Trigonal Hf3TiFe8 from first principles

The starting structure is a calculated one from the Alexandria database (agm005977754).

We optimised the atoms and lattice with plane-wave PBEsol in our DFT code, keeping the symmetry. For comparison we relaxed it with the machine-learned potential PET-OMat-S.

Computing times, on virtual CPUs of a shared AMD EPYC server
Method | k-points | One run
PBEsol (our DFT code) | 8×8×8 | 2.3 min on 2 CPUs
r2SCAN (our DFT code) | 8×8×8 | 2.5 min on 2 CPUs
mTASK (VASP) | 8×8×8 | not given
PET-OMat-S | n/a | under 1 s on 1 CPU
PBEsol+DMFT (w2dynamics) | 8×8×8 | not given
One run is the wall time to compute the 12-atom cell from scratch, at fixed geometry with those k-points, plus any analysis of its bands, orbitals and charges, which differs between methods. DMFT's k-points and times are for primitive cells, which can have fewer atoms, and one run covers its bands and all the iterations of its loop.

Bulk Hf3TiFe8 was computed with parallel spins. At its relaxed geometry under PBEsol, one antiparallel start ends about 25 meV per magnetic atom higher, and no other order was tried.

Property | Method and value
Formation energy (eV/atom) | PET-OMat-S gives −0.311
Volume per atom (Å³) | PET-OMat-S gives 13.70
Bulk modulus (GPa) | PET-OMat-S gives 114

The hybrid HSE06 in our DFT code has no result, as its electronic state failed the program's own checks. Dynamical mean-field theory (PBEsol+DMFT in w2dynamics; U = 6.6 eV and J = 0.82 eV on Fe d; U = 3.7 eV and J = 0.57 eV on Ti d) describes the paramagnet at 600 K. Such results depend on U and J. The paramagnet is a Fermi liquid. It has a mass enhancement of 1.9 and unscreened d moments of up to 0.7 μB.

At 0 K, PBEsol finds no imaginary vibration at the zone centre.

{"space_group": "R3m (No. 160, hexagonal axes)", "abc_angstrom": [4.828, 4.828, 23.656], "angles": [90, 90, 120], "sites": [["Ti", "3a", 0, 0, 0.3725], ["Fe", "3a", 0, 0, 0.6858], ["Fe", "3a", 0, 0, 0.1856], ["Fe", "9b", 0.1664, 0.3327, 0.2697], ["Fe", "9b", 0.3337, 0.1669, 0.1015], ["Hf", "3a", 0, 0, 0.9998], ["Hf", "3a", 0, 0, 0.8735], ["Hf", "3a", 0, 0, 0.496]]}